Tetragonal MgCdNi4O8 from first principles

This crystal was built from CdNi2O4 (I41/amd) by replacing 50% of the Cd by Zn in an ordered pattern, then replacing Zn by Mg.

Method
The geometry is from PBE (VASP, 520 eV cutoff) under symmetry constraints. Values from the machine-learned potential PET-OMat-S follow a separate relaxation.

Computing times, on virtual CPUs of a shared server
Method | k-points | One run
PBE (VASP) | 8×8×8 | 2.9 min on 8 CPUs
PET-OMat-S | n/a | under 1 s on 1 CPU
One run is the wall time to compute the 14-atom cell from scratch, at fixed geometry with those k-points, plus any analysis of its bands, orbitals and charges, which differs between methods.

The density of states is a broadened average over interpolated bands, and can be 20% or more from the value at the Fermi level itself. PBE often misses the gap of magnetic compounds like this one. Bulk MgCdNi4O8 was computed with parallel spins. At its relaxed geometry under PBE, one antiparallel start ends about 25 meV per magnetic atom higher, and no other order was tried. The k-mesh alone can make changes of about 3% in the density of states, so its trend here is hardly resolved.

Properties
Property | PBE | PET-OMat-S
Formation energy (eV/atom) | −1.079 | n/a
Spin moment per atom (μB) | 0.28 | n/a
Volume per atom (Å³) | 10.75 | 10.90
Bulk modulus (GPa) | n/a | 129
Density of states within 0.4 eV of E_F (states/eV per atom) | 0.47 | n/a

It has no band gap in PBE, and the states at the Fermi level are mainly Ni d and O p.

Stability
At 0 K, PET-OMat-S finds no imaginary vibration at the zone centre.

Structure
data_MgCdNi4O8
_symmetry_space_group_name_H-M 'I-4m2'
_symmetry_Int_Tables_number 119
_cell_length_a 5.858
_cell_length_b 5.858
_cell_length_c 8.772
_cell_angle_alpha 90
_cell_angle_beta 90
_cell_angle_gamma 90
loop_
_atom_site_label
_atom_site_fract_x
_atom_site_fract_y
_atom_site_fract_z
O1 0.2761 0 0.1396
O2 0 0.21 0.3972
Ni1 0.2523 0 0.3751
Mg1 0 0 0
Cd1 0 0.5 0.25